Relaxed structures from a DFT study of In on Hf's site in HfZrO4 (Cmmm)

They can include metastable forms and reference structures, such as a clean host or a free molecule. Learned potentials proposed many of the starting structures, and made any amorphous part.

A periodic cell (Hf11InO48Zr12, charge -1), relaxed in r2SCAN:
72
Lattice="6.855 -6.8707 0 -6.855 -6.8707 0 0 0 -9.7154" pbc="T T T"
Zr -0.001 -10.324 -8.096
O -3.427 -8.988 -8.096
O 3.424 -8.988 -8.096
O -0.004 -8.191 -8.096
Zr -3.445 -6.872 -8.107
Zr 3.431 -6.872 -8.106
O -0.001 -5.551 -8.096
O -3.434 -4.756 -8.096
O 3.419 -4.756 -8.096
Zr -0.002 -3.417 -8.095
O 0.003 -12.373 -8.014
O -0.006 -1.37 -8.015
O -1.355 -10.282 -6.471
O 1.349 -10.278 -6.47
Hf 3.424 -10.308 -6.478
O -4.769 -6.875 -6.476
O -2.083 -6.871 -6.476
Hf -0.005 -6.871 -6.482
O 2.075 -6.874 -6.473
O 4.761 -6.869 -6.478
Hf 6.85 -6.872 -6.486
O -1.355 -3.464 -6.471
O 1.349 -3.461 -6.47
Hf 3.424 -3.437 -6.478
O -0.002 -12.412 -4.859
Zr -0.004 -10.307 -4.859
O -3.446 -8.985 -4.859
O 3.442 -8.985 -4.859
O -0.006 -8.192 -4.859
Zr -3.427 -6.874 -4.861
Zr 3.421 -6.873 -4.859
O -0.003 -5.55 -4.859
O -3.449 -4.761 -4.86
O 3.44 -4.76 -4.859
Zr -0.004 -3.436 -4.859
O -0.005 -1.331 -4.859
O -1.355 -10.282 -3.248
O 1.348 -10.278 -3.248
Hf 3.424 -10.308 -3.242
O -4.768 -6.873 -3.242
O -2.084 -6.87 -3.244
Hf -0.003 -6.871 -3.237
O 2.076 -6.873 -3.244
O 4.762 -6.869 -3.242
O -1.356 -3.465 -3.248
O 1.349 -3.461 -3.248
Hf 3.424 -3.438 -3.241
Hf -0.002 -0.002 -3.232
O -0.001 -12.372 -1.704
O -0.008 -1.37 -1.705
Zr -0.004 -10.323 -1.622
O -3.425 -8.989 -1.623
O 3.425 -8.989 -1.622
O -0.006 -8.191 -1.623
Zr -3.439 -6.873 -1.612
Zr 3.436 -6.873 -1.612
O -0.002 -5.552 -1.623
O -3.432 -4.756 -1.621
O 3.421 -4.756 -1.622
Zr -0.004 -3.417 -1.623
O -1.352 -10.31 -0.001
O 1.346 -10.303 -0.003
Hf 3.425 -10.307 -0.001
O -4.731 -6.879 -0.003
O -2.077 -6.868 0
Hf -0.004 -6.869 -0.001
O 2.069 -6.874 -0.003
O 4.723 -6.869 0
In 6.85 -6.869 -0.002
O -1.352 -3.439 -0.001
O 1.345 -3.434 -0.002
Hf 3.424 -3.437 -0.001

A periodic cell (Hf11InO48Zr12, charge +1), relaxed in r2SCAN:
72
Lattice="6.855 -6.8707 0 -6.855 -6.8707 0 0 0 -9.7154" pbc="T T T"
O -1.331 -10.357 -9.684
Hf 3.447 -10.285 -9.709
O -2.191 -6.87 -9.71
O 4.644 -6.829 -9.709
O -5.28 -6.256 -8.981
O 0.474 -12.483 -8.166
Zr 0.067 -10.216 -8.117
O 3.404 -8.955 -8.095
O -3.458 -8.931 -8.125
O -0.012 -8.193 -8.1
Zr 3.344 -6.846 -8.11
O -0.049 -5.582 -8.111
O -3.322 -4.71 -8.072
O 3.378 -4.734 -8.102
Zr 0.003 -3.471 -8.098
Zr -3.391 -6.816 -8.016
O -0.076 -1.398 -8.045
O -1.323 -10.4 -6.555
Hf -3.428 -10.286 -6.492
O 1.361 -10.277 -6.47
Hf 3.45 -10.271 -6.469
Hf 0.015 -6.86 -6.462
O -2.096 -6.842 -6.464
O 4.793 -6.804 -6.542
O -1.335 -3.456 -6.459
O 1.352 -3.464 -6.476
O -4.779 -6.922 -6.433
O 2.071 -6.865 -6.443
Hf -0.002 -0.141 -6.449
O 0.01 -12.459 -4.899
Zr -0.01 -10.351 -4.875
O -3.403 -8.969 -4.869
O -0.034 -8.227 -4.893
Zr -3.487 -6.849 -4.886
Zr 3.499 -6.841 -4.874
O -0.002 -5.589 -4.851
O -3.447 -4.746 -4.86
O 3.452 -4.736 -4.868
Zr -0.005 -3.492 -4.851
O 0.004 -1.357 -4.858
O 3.477 -8.955 -4.845
Hf -3.429 -10.288 -3.251
O 1.34 -10.305 -3.258
Hf 0.07 -6.954 -3.26
O -2.044 -6.875 -3.296
O 2.095 -6.879 -3.284
O 1.36 -3.501 -3.263
Hf 0.013 -13.723 -3.238
O -1.349 -10.316 -3.245
Hf 3.427 -10.282 -3.241
O -4.735 -6.849 -3.214
O 4.782 -6.849 -3.225
O -1.353 -3.498 -3.244
Zr -3.247 -6.845 -1.775
O 0.065 -1.427 -1.777
O 0.002 -12.443 -1.659
Zr 0.002 -10.387 -1.623
O 3.439 -8.97 -1.626
O -3.469 -8.926 -1.596
O -0.062 -8.222 -1.622
Zr 3.392 -6.85 -1.633
O -0.049 -5.607 -1.648
O -3.451 -4.776 -1.599
O 3.419 -4.732 -1.631
Zr 0.022 -3.493 -1.638
In -0.204 -0.248 -0.105
Hf -3.42 -10.3 -0.001
O 1.364 -10.263 -0.022
Hf -0.039 -6.885 -0.026
O 2.009 -6.862 -0.027
O 1.346 -3.454 -0.003
O -1.333 -3.411 -0.029

A periodic cell (Hf11InO48Zr12, charge -3), relaxed in r2SCAN:
72
Lattice="6.855 -6.8707 0 -6.855 -6.8707 0 0 0 -9.7154" pbc="T T T"
O -2.048 -6.867 -9.709
O 4.711 -6.873 -9.71
O -1.364 -3.397 -9.714
Zr 0 -10.322 -8.094
O -3.419 -8.985 -8.095
O 3.414 -8.988 -8.092
O 0.004 -8.187 -8.095
Zr -3.44 -6.872 -8.11
Zr 3.423 -6.873 -8.108
O 0.005 -5.556 -8.094
O -3.42 -4.76 -8.094
O 3.415 -4.756 -8.092
Zr 0.001 -3.421 -8.093
O 0.017 -12.352 -7.964
O 0.018 -1.391 -7.965
Hf -3.429 -10.3 -6.476
O -1.369 -10.25 -6.468
O 1.369 -10.239 -6.461
O -4.769 -6.873 -6.47
Hf -0.003 -6.872 -6.479
O 4.775 -6.872 -6.488
O -1.369 -3.493 -6.469
O 1.369 -3.505 -6.46
Hf -3.43 -3.445 -6.476
Hf 0 -0.001 -6.481
O -2.071 -6.873 -6.447
O 2.065 -6.873 -6.45
O 0.001 -12.406 -4.858
Zr 0.001 -10.312 -4.858
O -3.471 -8.984 -4.853
O 3.473 -8.984 -4.863
O 0.001 -8.19 -4.858
Zr -3.436 -6.873 -4.854
Zr 3.437 -6.873 -4.862
O 0.001 -5.554 -4.858
O -3.471 -4.761 -4.854
O 3.472 -4.761 -4.862
Zr 0.001 -3.431 -4.858
O 0.001 -1.338 -4.858
O -1.367 -10.238 -3.256
O -2.063 -6.873 -3.266
O 2.072 -6.873 -3.269
O -1.367 -3.505 -3.256
O 1.371 -10.25 -3.248
Hf 3.431 -10.3 -3.241
O -4.773 -6.872 -3.228
Hf 0.005 -6.871 -3.237
O 4.771 -6.872 -3.246
O 1.37 -3.493 -3.247
Hf 3.431 -3.446 -3.24
Hf 0.001 -0.001 -3.235
O -0.015 -12.352 -1.752
O -0.016 -1.391 -1.752
Zr 0.002 -10.322 -1.622
O -3.412 -8.988 -1.624
O 3.42 -8.985 -1.621
O -0.003 -8.187 -1.621
Zr -3.421 -6.873 -1.608
Zr 3.442 -6.873 -1.606
O -0.004 -5.556 -1.622
O -3.414 -4.756 -1.624
O 3.422 -4.76 -1.621
Zr 0.001 -3.421 -1.623
O -1.364 -10.347 0
O 1.366 -10.348 -0.001
O -4.709 -6.873 -0.006
Hf 0.001 -6.872 0
O 2.049 -6.868 -0.007
Hf -3.427 -3.438 0
O 1.366 -3.397 -0.002
Hf 3.428 -3.438 0
In 0.001 0 0

A periodic cell (Hf11InO48Zr12, charge -2, atomic moments summing to 0.8 μB), relaxed in r2SCAN:
72
Lattice="6.855 -6.8707 0 -6.855 -6.8707 0 0 0 -9.7154" pbc="T T T"
Zr 0.003 -10.327 -8.098
O -3.421 -8.989 -8.099
O 3.422 -8.991 -8.098
O 0.006 -8.192 -8.098
Zr -3.441 -6.877 -8.111
Zr 3.428 -6.875 -8.112
O 0.007 -5.557 -8.098
O -3.421 -4.761 -8.1
O 3.422 -4.758 -8.098
Zr 0.003 -3.421 -8.096
O 0.013 -12.367 -7.995
O 0.015 -1.382 -7.995
O -1.359 -10.268 -6.474
O 1.363 -10.266 -6.468
O -4.766 -6.874 -6.476
O -2.073 -6.874 -6.463
Hf -0.001 -6.873 -6.484
O 2.074 -6.875 -6.463
O 4.772 -6.874 -6.489
O -1.359 -3.482 -6.474
O 1.363 -3.484 -6.468
Hf -3.427 -3.444 -6.481
Hf 3.428 -3.435 -6.479
Hf 0.001 -0.003 -6.487
O 0.002 -12.412 -4.862
Zr 0.002 -10.31 -4.863
O -3.456 -8.987 -4.859
O 3.462 -8.988 -4.865
O 0.003 -8.194 -4.862
Zr -3.43 -6.875 -4.86
Zr 3.437 -6.876 -4.864
O 0.003 -5.554 -4.862
O -3.456 -4.762 -4.859
O 3.462 -4.762 -4.864
Zr 0.003 -3.437 -4.861
O 0.001 -1.336 -4.862
O -1.357 -10.265 -3.255
O 1.363 -10.268 -3.251
O -2.068 -6.874 -3.261
O 2.079 -6.875 -3.261
O -1.357 -3.484 -3.255
Hf -6.85 -6.875 -3.235
O -4.766 -6.875 -3.235
Hf 0.006 -6.874 -3.241
O 4.771 -6.874 -3.247
O 1.363 -3.481 -3.25
Hf -3.423 -3.435 -3.244
Hf 3.431 -3.442 -3.244
O -0.007 -12.367 -1.728
O -0.009 -1.381 -1.728
Zr 0.003 -10.326 -1.626
O -3.415 -8.991 -1.626
O 3.426 -8.989 -1.624
O -0.001 -8.192 -1.625
Zr -3.423 -6.875 -1.611
Zr 3.444 -6.875 -1.611
O -0.001 -5.557 -1.626
O -3.416 -4.758 -1.625
O 3.426 -4.76 -1.624
Zr 0.003 -3.423 -1.625
O -1.354 -10.331 -0.004
O 1.36 -10.33 -0.004
O -4.718 -6.875 -0.009
O -2.057 -6.874 0.001
Hf 0.003 -6.875 -0.002
O 2.062 -6.874 -0.009
O 4.724 -6.875 0.001
Hf -3.425 -3.439 -0.003
O -1.355 -3.417 -0.003
O 1.36 -3.417 -0.005
Hf 3.43 -3.439 -0.004
In 0.003 -0.004 -0.003

A periodic cell (Hf23InO96Zr24, charge -1), relaxed in r2SCAN:
144
Lattice="-13.71 0 0 -6.855 -6.8707 9.7154 -6.855 6.8707 9.7154" pbc="T T T"
O -8.925 0.001 0
Hf -6.855 0.001 0
O -4.785 0 0
O -2.135 0.001 0
In 0 0.001 0
Zr -10.291 0 1.612
Zr -3.421 0 1.612
O -15.8 0.001 3.247
Hf -13.71 0.001 3.235
O -11.62 0 3.247
O -8.931 0 3.246
Hf -6.855 0 3.243
O -4.779 0 3.246
Zr -13.71 -3.436 4.859
Zr -6.855 -3.434 4.856
O -17.133 -2.112 4.854
O -10.286 -2.112 4.855
O -13.71 -1.328 4.878
O -6.855 -1.321 4.857
Zr -10.278 0 4.855
Zr -3.431 0 4.855
O -13.71 1.329 4.878
O -6.855 1.322 4.857
O -17.133 2.113 4.854
O -10.286 2.113 4.854
Zr -13.71 3.437 4.86
Zr -6.855 3.435 4.856
Hf -17.139 -3.431 6.476
O -15.057 -3.436 6.481
O -12.363 -3.436 6.481
Hf -10.28 -3.431 6.476
O -8.206 -3.411 6.464
O -5.504 -3.411 6.464
O -15.792 0 6.479
Hf -13.71 0 6.478
O -11.628 0 6.479
O -8.937 0 6.48
Hf -6.855 0 6.485
O -4.773 0.001 6.48
Hf -17.139 3.432 6.476
O -15.057 3.437 6.481
O -12.362 3.437 6.481
Hf -10.28 3.432 6.476
O -8.206 3.411 6.464
O -5.503 3.412 6.464
O -6.854 -5.5 8.006
O -6.857 5.501 8.006
O -13.71 -5.547 8.095
O -17.133 -4.752 8.091
O -10.287 -4.752 8.091
Zr -6.855 -3.451 8.094
Zr -13.71 -3.436 8.096
O -17.135 -2.111 8.098
O -10.284 -2.111 8.098
O -13.71 -1.324 8.101
O -6.855 -1.315 8.096
Zr -17.137 0 8.095
Zr -10.283 0 8.095
O -13.71 1.325 8.101
O -6.855 1.316 8.096
O -17.135 2.111 8.098
O -10.285 2.111 8.098
Zr -13.71 3.437 8.096
Zr -6.855 3.452 8.094
O -17.132 4.753 8.091
O -10.286 4.752 8.091
O -13.71 5.548 8.095
O -19.216 -3.434 9.715
Hf -17.141 -3.439 9.715
O -15.056 -3.436 9.715
O -12.364 -3.436 9.715
Hf -10.278 -3.439 9.715
O -8.203 -3.436 9.716
O -18.48 0 9.715
O -15.79 0 9.715
Hf -13.71 0 9.715
O -11.629 0 9.715
O -8.94 0.001 9.715
Hf -6.855 0.001 9.715
O -19.216 3.436 9.715
Hf -17.141 3.44 9.715
O -15.056 3.437 9.715
O -12.364 3.437 9.715
Hf -10.278 3.44 9.715
O -8.203 3.435 9.715
O -18.43 6.869 9.715
O -13.709 -5.547 11.336
O -17.134 -4.752 11.34
O -10.287 -4.752 11.34
Zr -20.564 -3.451 11.337
Zr -13.71 -3.436 11.335
O -17.135 -2.111 11.333
O -10.284 -2.111 11.332
O -20.565 -1.315 11.335
O -13.71 -1.324 11.33
Zr -17.137 0 11.336
Zr -10.283 0 11.336
O -20.565 1.316 11.335
O -13.71 1.325 11.33
O -17.135 2.111 11.332
O -10.285 2.111 11.333
Zr -13.71 3.437 11.335
Zr -20.564 3.453 11.337
O -17.133 4.752 11.34
O -10.286 4.752 11.34
O -13.709 5.548 11.336
O -20.562 -5.5 11.425
O -20.566 5.501 11.425
Hf -20.565 0.001 12.946
O -15.057 3.437 12.95
O -21.916 -3.411 12.966
O -19.214 -3.41 12.967
Hf -17.139 -3.431 12.955
O -15.057 -3.436 12.95
O -12.362 -3.436 12.95
Hf -10.28 -3.431 12.955
O -22.647 0 12.951
O -18.483 0 12.951
O -15.792 0 12.952
Hf -13.71 0 12.952
O -11.628 0 12.952
O -21.916 3.412 12.967
O -19.213 3.412 12.967
Hf -17.139 3.432 12.955
O -12.362 3.437 12.95
Hf -10.28 3.432 12.955
O -17.133 -2.112 14.577
O -10.286 -2.112 14.576
O -20.565 -1.321 14.573
O -13.71 -1.328 14.553
Zr -23.988 0 14.576
Zr -17.141 0 14.576
O -20.565 1.322 14.574
O -13.71 1.329 14.553
O -17.133 2.113 14.576
O -10.286 2.113 14.576
O -22.641 0 16.185
Hf -20.565 0 16.188
O -18.488 0 16.185
O -15.8 0.001 16.184
Hf -13.709 0 16.196
O -11.62 0 16.184
Zr -23.999 0 17.819
Zr -17.129 0 17.819

A periodic cell (Hf23InO96Zr24, charge -2, atomic moments summing to 0.8 μB), relaxed in r2SCAN:
144
Lattice="-13.71 0 0 -6.855 -6.8707 9.7154 -6.855 6.8707 9.7154" pbc="T T T"
O -11.578 0 -0.001
O -8.925 0 0.002
Hf -6.855 0 0
O -4.785 0 -0.001
O -2.132 0 0.002
In 0 0 0
Zr -10.295 0 1.614
Zr -3.42 0 1.615
O -15.793 -0.001 3.243
Hf -13.71 0 3.232
O -11.626 0 3.244
O -8.93 -0.001 3.242
Hf -6.856 0 3.243
O -4.781 0 3.243
Zr -6.855 -3.435 4.86
O -17.13 -2.112 4.855
O -10.289 -2.112 4.855
O -13.71 -1.329 4.874
O -6.855 -1.322 4.856
Zr -10.279 0 4.851
Zr -3.429 0 4.852
O -13.71 1.328 4.874
O -6.856 1.321 4.856
O -17.13 2.111 4.854
O -10.289 2.111 4.855
Zr -13.71 3.435 4.856
Zr -6.856 3.435 4.86
Hf -17.138 -3.432 6.477
O -15.06 -3.438 6.48
O -12.36 -3.437 6.48
Hf -10.281 -3.433 6.477
O -8.211 -3.407 6.466
O -5.499 -3.411 6.467
O -15.79 -0.001 6.478
Hf -13.71 0 6.473
O -11.629 0 6.477
O -8.936 -0.001 6.478
Hf -6.855 0 6.486
O -4.774 -0.001 6.476
Hf -17.139 3.432 6.477
O -15.062 3.439 6.48
O -12.358 3.437 6.481
Hf -10.281 3.432 6.477
O -8.214 3.407 6.467
O -5.497 3.408 6.467
O -6.857 -5.499 8.003
O -6.856 5.5 8.003
O -13.711 -5.547 8.097
O -17.133 -4.755 8.092
O -10.285 -4.755 8.092
Zr -6.855 -3.452 8.096
Zr -13.71 -3.437 8.099
O -17.136 -2.11 8.1
O -10.285 -2.11 8.1
O -13.71 -1.323 8.099
O -6.855 -1.319 8.096
Zr -17.139 0 8.098
Zr -10.282 0 8.099
O -13.71 1.323 8.099
O -6.855 1.319 8.096
O -17.136 2.11 8.1
O -10.285 2.11 8.1
Zr -13.71 3.437 8.095
Zr -6.855 3.453 8.092
O -17.134 4.755 8.092
O -10.285 4.755 8.093
O -13.711 5.547 8.097
O -19.211 -3.441 9.716
Hf -17.139 -3.44 9.716
O -15.061 -3.435 9.715
O -12.358 -3.436 9.716
Hf -10.281 -3.44 9.716
O -8.209 -3.441 9.716
O -18.485 0 9.716
O -15.787 0 9.715
Hf -13.71 0 9.716
O -11.633 0 9.716
O -8.935 0 9.716
Hf -6.855 0 9.716
O -19.211 3.441 9.716
Hf -17.139 3.44 9.716
O -15.061 3.436 9.716
O -12.359 3.435 9.717
Hf -10.281 3.44 9.716
O -8.209 3.441 9.716
O -13.709 -5.547 11.335
O -17.135 -4.755 11.339
O -10.287 -4.755 11.339
Zr -20.565 -3.453 11.339
Zr -13.71 -3.437 11.336
O -17.135 -2.11 11.332
O -10.284 -2.11 11.332
O -20.565 -1.319 11.336
O -13.71 -1.323 11.332
Zr -17.137 0 11.333
Zr -10.281 0 11.334
O -20.565 1.319 11.335
O -13.71 1.323 11.333
O -17.135 2.11 11.332
O -10.284 2.11 11.332
Zr -13.71 3.437 11.333
Zr -20.565 3.453 11.336
O -17.135 4.755 11.339
O -10.287 4.755 11.34
O -13.71 5.547 11.335
O -20.563 -5.5 11.429
O -20.562 5.499 11.428
Hf -20.565 0 12.945
O -21.923 -3.408 12.964
O -19.206 -3.407 12.965
Hf -17.138 -3.433 12.955
O -15.062 -3.437 12.95
O -12.358 -3.439 12.952
Hf -10.281 -3.432 12.955
O -22.646 0.001 12.956
O -18.484 0.001 12.954
O -15.791 0 12.955
Hf -13.71 0 12.959
O -11.63 0 12.953
O -21.921 3.411 12.964
O -19.208 3.407 12.966
Hf -17.139 3.433 12.955
O -15.06 3.437 12.951
O -12.36 3.438 12.952
Hf -10.281 3.432 12.955
O -17.131 -2.111 14.577
O -10.29 -2.111 14.577
O -20.564 -1.321 14.575
O -13.71 -1.328 14.558
Zr -23.991 0 14.58
Zr -17.141 0 14.581
O -20.565 1.322 14.575
O -13.71 1.329 14.557
O -17.131 2.112 14.577
O -10.29 2.112 14.577
Zr -20.565 3.435 14.572
O -22.639 0 16.189
Hf -20.564 0 16.189
O -18.491 0.001 16.19
O -15.794 0.001 16.187
Hf -13.709 0 16.2
O -11.626 0.001 16.189
Zr -24 0 17.817
Zr -17.125 0 17.817

A periodic cell (Hf11InO48Zr12, charge +1), relaxed in HSE06:
72
Lattice="6.855 -6.8707 0 -6.855 -6.8707 0 0 0 -9.7154" pbc="T T T"
O -1.318 -10.353 -9.685
O -2.219 -6.867 -9.709
O 4.636 -6.835 -9.708
Hf -3.409 -3.42 -9.712
O -5.304 -6.256 -8.974
O 0.486 -12.485 -8.163
Zr 0.068 -10.209 -8.12
O 3.403 -8.952 -8.099
O -3.464 -8.925 -8.123
O -0.014 -8.197 -8.103
Zr 3.35 -6.851 -8.108
O -0.044 -5.573 -8.11
O -3.33 -4.721 -8.068
O 3.385 -4.746 -8.103
Zr 0.002 -3.466 -8.104
O -0.083 -1.401 -8.057
Zr -3.394 -6.816 -8.007
O -1.311 -10.392 -6.555
Hf -3.428 -10.288 -6.494
O 1.349 -10.274 -6.474
Hf 3.449 -10.268 -6.47
Hf 0.019 -6.858 -6.464
O -2.107 -6.845 -6.469
O 4.779 -6.815 -6.534
O -1.323 -3.452 -6.462
O 1.34 -3.459 -6.481
O -4.763 -6.925 -6.425
O 2.087 -6.866 -6.449
Hf -0.002 -0.145 -6.447
O 0.012 -12.448 -4.898
Zr -0.008 -10.352 -4.88
O -3.4 -8.964 -4.868
O -0.027 -8.233 -4.892
Zr -3.477 -6.852 -4.884
Zr 3.493 -6.842 -4.873
O 0.003 -5.581 -4.852
O -3.442 -4.755 -4.862
O 3.447 -4.746 -4.87
Zr -0.002 -3.491 -4.855
O 0.007 -1.365 -4.855
O 3.472 -8.948 -4.846
Hf -3.427 -10.293 -3.252
O 1.327 -10.309 -3.258
Hf 0.079 -6.955 -3.258
O -2.052 -6.874 -3.29
O 2.11 -6.878 -3.276
O 1.348 -3.493 -3.262
Hf 0.014 -13.718 -3.233
O -1.336 -10.319 -3.25
Hf 3.427 -10.283 -3.242
O -4.72 -6.856 -3.22
O 4.77 -6.855 -3.229
O -1.339 -3.489 -3.249
Zr -3.244 -6.846 -1.777
O 0.059 -1.425 -1.751
O -0.008 -12.434 -1.651
Zr -0.001 -10.39 -1.624
O 3.44 -8.965 -1.626
O -3.467 -8.921 -1.603
O -0.061 -8.225 -1.621
Zr 3.398 -6.852 -1.632
O -0.047 -5.597 -1.648
O -3.453 -4.784 -1.607
O 3.421 -4.743 -1.63
Zr 0.018 -3.487 -1.641
In -0.212 -0.235 -0.096
Hf -3.42 -10.297 -0.002
O 1.352 -10.256 -0.025
Hf -0.038 -6.878 -0.028
O 2.024 -6.863 -0.025
O 1.334 -3.459 -0.007
O -1.324 -3.426 -0.03

A periodic cell (Hf11InO48Zr12, charge -1), relaxed in HSE06:
72
Lattice="6.855 -6.8707 0 -6.855 -6.8707 0 0 0 -9.7154" pbc="T T T"
Zr -0.003 -10.325 -8.097
O -3.429 -8.981 -8.096
O 3.425 -8.981 -8.097
O -0.004 -8.198 -8.098
Zr -3.445 -6.872 -8.105
Zr 3.435 -6.872 -8.103
O -0.001 -5.545 -8.097
O -3.434 -4.763 -8.096
O 3.421 -4.763 -8.096
Zr -0.003 -3.416 -8.098
O 0.001 -12.368 -8.026
O -0.005 -1.374 -8.026
O -1.343 -10.285 -6.471
O 1.336 -10.282 -6.471
Hf 3.424 -10.307 -6.478
O -4.757 -6.874 -6.474
O -2.096 -6.871 -6.474
Hf -0.005 -6.872 -6.484
O 2.087 -6.873 -6.474
O 4.75 -6.87 -6.475
Hf 6.851 -6.871 -6.489
O -1.343 -3.461 -6.472
O 1.336 -3.458 -6.471
Hf 3.425 -3.437 -6.478
O -0.003 -12.403 -4.86
Zr -0.004 -10.307 -4.859
O -3.444 -8.978 -4.859
O 3.44 -8.978 -4.859
O -0.005 -8.199 -4.859
Zr -3.425 -6.872 -4.858
Zr 3.418 -6.872 -4.859
O -0.003 -5.545 -4.859
O -3.446 -4.765 -4.859
O 3.437 -4.766 -4.859
Zr -0.004 -3.437 -4.859
O -0.005 -1.34 -4.859
O -1.343 -10.285 -3.247
O 1.336 -10.282 -3.248
Hf 3.423 -10.309 -3.239
O -4.758 -6.874 -3.244
O -2.094 -6.871 -3.244
Hf -0.002 -6.872 -3.234
O 2.088 -6.873 -3.245
O 4.751 -6.87 -3.244
Hf 6.852 -6.871 -3.23
O -1.343 -3.461 -3.247
O 1.335 -3.458 -3.247
Hf 3.424 -3.437 -3.24
O -0.002 -12.369 -1.691
O -0.007 -1.374 -1.693
Zr -0.003 -10.326 -1.622
O -3.428 -8.981 -1.623
O 3.426 -8.98 -1.623
O -0.006 -8.199 -1.621
Zr -3.442 -6.872 -1.616
Zr 3.437 -6.872 -1.615
O -0.002 -5.545 -1.621
O -3.432 -4.764 -1.622
O 3.422 -4.763 -1.622
Zr -0.004 -3.417 -1.62
O -1.34 -10.307 -0.001
O 1.333 -10.302 -0.002
Hf 3.424 -10.308 -0.003
O -4.722 -6.876 -0.003
O -2.094 -6.87 -0.001
Hf -0.004 -6.871 -0.002
O 2.086 -6.873 -0.002
O 4.714 -6.87 -0.001
In 6.851 -6.87 -0.001
O -1.341 -3.44 -0.001
O 1.334 -3.436 -0.002
Hf 3.425 -3.437 -0.002

A periodic cell (Hf11InO48Zr12, charge -2, net moment 1 μB), relaxed in HSE06:
72
Lattice="6.855 -6.8707 0 -6.855 -6.8707 0 0 0 -9.7154" pbc="T T T"
O 4.711 -6.875 -9.714
Zr 0.003 -10.331 -8.1
O -3.42 -8.98 -8.098
O 3.421 -8.983 -8.097
O 0.007 -8.2 -8.1
Zr -3.442 -6.874 -8.113
Zr 3.43 -6.875 -8.111
O 0.008 -5.549 -8.1
O -3.421 -4.767 -8.098
O 3.421 -4.767 -8.097
Zr 0.002 -3.417 -8.098
O 0.016 -12.365 -8.008
O 0.017 -1.384 -8.007
O -1.344 -10.27 -6.474
O 1.349 -10.269 -6.468
O -4.748 -6.874 -6.473
O -2.088 -6.875 -6.462
Hf -0.001 -6.873 -6.486
O 2.088 -6.875 -6.464
O 4.759 -6.875 -6.489
O -1.345 -3.479 -6.474
O 1.349 -3.48 -6.469
Hf -3.426 -3.444 -6.479
Hf 3.429 -3.436 -6.481
Hf 0.003 -0.003 -6.489
O 0.003 -12.404 -4.862
Zr 0.003 -10.312 -4.861
O -3.453 -8.98 -4.859
O 3.459 -8.979 -4.865
O 0.002 -8.2 -4.861
Zr -3.427 -6.874 -4.856
Zr 3.434 -6.875 -4.865
O 0.003 -5.549 -4.861
O -3.454 -4.77 -4.858
O 3.459 -4.769 -4.865
Zr 0.002 -3.436 -4.861
O 0.003 -1.345 -4.862
O -1.344 -10.269 -3.255
O -2.082 -6.875 -3.259
O 2.094 -6.875 -3.262
O 4.754 -6.874 -3.251
O -1.344 -3.48 -3.255
O 1.35 -10.271 -3.249
O -4.753 -6.875 -3.234
Hf 0.007 -6.874 -3.236
O 1.351 -3.478 -3.249
Hf -3.423 -3.435 -3.243
Hf 3.432 -3.444 -3.243
Hf 0.002 -0.003 -3.233
O -0.01 -12.365 -1.716
O -0.011 -1.384 -1.716
Zr 0.003 -10.331 -1.625
O -3.415 -8.982 -1.627
O 3.425 -8.981 -1.625
O -0.001 -8.201 -1.624
Zr -3.424 -6.874 -1.611
Zr 3.447 -6.874 -1.612
O -0.001 -5.549 -1.624
O -3.416 -4.767 -1.627
O 3.425 -4.768 -1.625
Zr 0.003 -3.419 -1.624
O -1.341 -10.328 -0.004
O 1.347 -10.328 -0.005
O -4.708 -6.875 -0.01
O -2.072 -6.874 -0.001
Hf 0.002 -6.874 -0.004
O 2.078 -6.875 -0.008
Hf -3.424 -3.44 -0.005
O -1.342 -3.419 -0.004
O 1.347 -3.42 -0.004
Hf 3.43 -3.44 -0.004
In 0.002 -0.004 -0.005

A periodic cell (Hf11InO48Zr12, net moment 1 μB), relaxed in HSE06:
72
Lattice="6.855 -6.8707 0 -6.855 -6.8707 0 0 0 -9.7154" pbc="T T T"
O -1.333 -10.318 -9.693
O 1.326 -10.317 -9.693
O -4.738 -6.855 -9.704
O 4.731 -6.856 -9.704
Zr -0.004 -10.125 -8.1
O -3.422 -8.978 -8.096
O 3.415 -8.978 -8.096
O -0.004 -8.137 -8.102
Zr -3.425 -6.872 -8.113
Zr 3.419 -6.872 -8.113
O -0.004 -5.527 -8.095
O -3.418 -4.763 -8.099
O 3.411 -4.764 -8.099
Zr -0.004 -3.42 -8.098
O -0.005 -12.369 -8.034
O -0.003 -1.363 -8.033
O -1.333 -10.311 -6.501
O 1.326 -10.312 -6.502
O -2.096 -6.861 -6.471
O 2.089 -6.862 -6.471
O -4.786 -6.844 -6.5
Hf -0.003 -6.826 -6.461
O 4.778 -6.844 -6.5
O -1.338 -3.456 -6.467
O 1.33 -3.456 -6.467
Hf -3.424 -3.442 -6.481
Hf 3.416 -3.442 -6.48
Hf -0.003 -0.138 -6.389
O -0.003 -12.432 -4.866
Zr -0.003 -10.337 -4.862
O -3.445 -8.971 -4.872
O 3.438 -8.971 -4.872
O -0.003 -8.216 -4.888
Zr -3.425 -6.864 -4.855
Zr 3.419 -6.865 -4.855
O -3.452 -4.763 -4.859
O 3.444 -4.763 -4.859
O -0.004 -5.56 -4.836
Zr -0.004 -3.482 -4.844
O -0.004 -1.368 -4.816
Hf -0.004 -13.721 -3.2
Hf -3.43 -10.297 -3.242
O -1.335 -10.291 -3.249
O 1.328 -10.291 -3.249
Hf 3.423 -10.296 -3.242
O -4.762 -6.868 -3.243
O -2.099 -6.885 -3.248
Hf -0.004 -6.936 -3.236
O 2.091 -6.885 -3.248
O 4.755 -6.869 -3.243
O -1.347 -3.47 -3.249
O 1.34 -3.469 -3.249
O -0.003 -12.381 -1.663
O -0.003 -5.554 -1.655
O -0.003 -1.399 -1.72
Zr -0.004 -10.339 -1.619
O -3.428 -8.976 -1.617
O 3.421 -8.976 -1.617
O -0.004 -8.207 -1.597
Zr -3.451 -6.866 -1.616
Zr 3.443 -6.865 -1.616
O -3.437 -4.759 -1.627
O 3.43 -4.759 -1.627
Zr -0.004 -3.434 -1.631
O -2.09 -6.861 -0.008
O 2.083 -6.86 -0.008
Hf -0.003 -6.805 -0.031
Hf -3.425 -3.439 -0.004
O -1.337 -3.44 -0.005
O 1.329 -3.44 -0.005
Hf 3.417 -3.44 -0.003
In -0.003 -0.102 -0.048
